Crystal record: Ge4Si7C (P3m1)

This crystal was derived from Sn4Si7C (P3m1; itself made from Si by substitution) by replacing Sn by Ge.

Structure relaxed by r2SCAN in our DFT code. Relaxed separately: PBEsol (our DFT code) and the machine-learned potential PET-MAD-S 1.6.

Computing times, on virtual CPUs of a shared Intel Xeon server
Method | k-points | One run
r2SCAN (our DFT code) | 9×9×2 | 3.4 min on 1 CPU
r2SCAN (GPAW) | 9×9×2 | not given
PBEsol (our DFT code) | 9×9×2 | 2.3 min on 1 CPU
MGGAC (VASP) | 9×9×2 | not given
r2SCAN+SOC (our DFT code) | 9×9×2 | 1.9 min on 4 CPUs
HSE06 (our DFT code) | 9×9×2 | 2.7 min on 6 CPUs
PET-MAD-S 1.6 | n/a | under 1 s on 1 CPU
One run is the wall time to compute the 12-atom cell from scratch, at fixed geometry with those k-points, plus any analysis of its bands, orbitals and charges, which differs between methods.

The formation energy's elemental references include diamond-cubic C. The hardness isn't simulated, but is estimated as 0.151 times the shear modulus, by Teter's empirical rule. In tests on known covalent crystals, that was typically within 20% of the measured hardness, and at times 50% off. It leaves out the hardening of real samples by alloying, dopants and other defects.

The crystal is trigonal (P3m1). Its primitive cell in fractional coordinates:
a, b, c = 3.79, 3.79, 18.654 Å; α, β, γ = 90°, 90°, 120°
C 0.3333 0.6667 0.2929
Si 0.6667 0.3333 0.0904
Si 0 0 0.2637
Si 0.6667 0.3333 0.4475
Si 0 0 0.6214
Si 0.3333 0.6667 0.7905
Si 0 0 0.7474
Si 0.6667 0.3333 0.9648
Ge 0 0 0.136
Ge 0.3333 0.6667 0.401
Ge 0.6667 0.3333 0.5755
Ge 0.3333 0.6667 0.919

Method | Formation energy (eV/atom) | Volume per atom (Å³) | Bulk modulus (GPa) | Vickers hardness estimate (GPa)
r2SCAN | 0.219 | 19.33 | n/a | n/a
PBEsol | 0.221 | 19.23 | 90 | 8.3
PET-MAD-S 1.6 | 0.213 | 19.29 | 90 | 8.3

It has no band gap in r2SCAN. It has none in HSE06 either. The tight-binding model GFN1-xTB disagrees on the volume per atom, giving 20.88 Å³.

At 0 K, PET-MAD-S 1.6 finds no imaginary vibration in a supercell of 48 atoms. In r2SCAN it is unstable against its elements.